Fe4AlGeO8 (F-43m)

Fe4AlGeO8 was built from Fe2AlO4 (Fd-3m) by replacing 50% of the Al by Ge in an ordered pattern.

How was it computed?
VASP relaxed the cell in PBEsol, with PBE PAW potentials (O, Al, Fe, Ge_d), a 520 eV cutoff, Gaussian smearing of 0.1 eV. A copy was also relaxed with the machine-learned potential SevenNet-l3i5.

Computing times, on virtual CPUs of a shared server
Method | k-points | One run
PBEsol (VASP) | 7×7×7 | 3.9 min on 2 CPUs
r2SCAN (VASP) | 7×7×7 | 3.7 min on 8 CPUs
SevenNet-l3i5 | n/a | 1 s on 1 CPU
One run is the wall time to compute the 14-atom cell from scratch, at fixed geometry with those k-points, plus any analysis of its bands, orbitals and charges, which differs between methods.

The density of states is a broadened average over interpolated bands, and can be 20% or more from the value at the Fermi level itself. PBEsol often misses the gap of magnetic compounds like this one. Bulk Fe4AlGeO8 was computed with parallel spins. At its relaxed geometry under PBEsol, one antiparallel start ends about 115 meV per magnetic atom higher, and no other order was tried.

Where are the atoms?
data_Fe4AlGeO8
_symmetry_space_group_name_H-M 'F-43m'
_symmetry_Int_Tables_number 216
_cell_length_a 8.299
_cell_length_b 8.299
_cell_length_c 8.299
_cell_angle_alpha 90
_cell_angle_beta 90
_cell_angle_gamma 90
loop_
_atom_site_label
_atom_site_fract_x
_atom_site_fract_y
_atom_site_fract_z
O1 0.1238 0.1238 0.1238
O2 0.1254 0.1254 0.6254
Ge1 0.25 0.25 0.75
Al1 0 0 0
Fe1 0.1291 0.1291 0.3709

What is known of its stability?
At 0 K, SevenNet-l3i5 finds no imaginary vibration at the zone centre. Its PBEsol energy of mixing from Fe2AlO4 and Fe2GeO4 in the Fd-3m structure is −9 meV/atom.

What does the calculation predict?
Formation energy (eV/atom): PBEsol gives −1.582
Spin moment per atom (μB): PBEsol gives 1.21
Volume per atom (Å³): PBEsol gives 10.21, SevenNet-l3i5 gives 10.83
Bulk modulus (GPa): SevenNet-l3i5 gives 148
Density of states within 0.4 eV of E_F (states/eV per atom): PBEsol gives 0.43

It has no band gap in PBEsol, and the states at the Fermi level are mainly Fe d.